Relaxed structures: LiAlPI

Superlattices of LiAlPI and LiAlPBr were built with (0001) interfaces. Each has n planes of I and then n of Br, and n was varied. Indices refer to the conventional cell of the ordered crystal (P63mc). Each stands free: its atoms and lattice relaxed, so the two kinds of layer share one in-plane lattice. The two pure crystals are given unstrained, in the same structure.

LiAlPI (P63mc), unstable to distortion according to a learned potential, relaxed in PBEsol (GPAW):
{"group": "P6_3mc", "cell": {"a": 4.251, "c": 13.179}, "sites": [["Al", "2b", "1/3", "2/3", 0.2951], ["I", "2a", 0, 0, 0.1745], ["Li", "2a", 0, 0, 0.4469], ["P", "2b", "1/3", "2/3", 0.4585]]}

Li2Al2P2IBr (P3m1), 2 + 2 superlattice, unstable to distortion according to a learned potential, relaxed in PBEsol (GPAW):
{"group": "P3m1", "cell": {"a": 4.224, "c": 25.9}, "sites": [["Al", "1b", "1/3", "2/3", 0.3956], ["Al", "1b", "1/3", "2/3", 0.8948], ["Al", "1c", "2/3", "1/3", 0.1508], ["Al", "1c", "2/3", "1/3", 0.6393], ["Br", "1a", 0, 0, 0.345], ["Br", "1a", 0, 0, 0.5888], ["I", "1a", 0, 0, 0.0889], ["I", "1a", 0, 0, 0.833], ["Li", "1a", 0, 0, 0.2341], ["Li", "1a", 0, 0, 0.478], ["Li", "1a", 0, 0, 0.7163], ["Li", "1a", 0, 0, 0.9726], ["P", "1b", "1/3", "2/3", 0.4788], ["P", "1b", "1/3", "2/3", 0.9779], ["P", "1c", "2/3", "1/3", 0.2337], ["P", "1c", "2/3", "1/3", 0.7225]]}

LiAlPBr (P63mc), unstable to distortion according to a learned potential, relaxed in PBEsol (GPAW):
{"group": "P6_3mc", "cell": {"a": 4.189, "c": 12.697}, "sites": [["Al", "2b", "1/3", "2/3", 0.2857], ["Br", "2a", 0, 0, 0.1803], ["Li", "2a", 0, 0, 0.4539], ["P", "2b", "1/3", "2/3", 0.455]]}
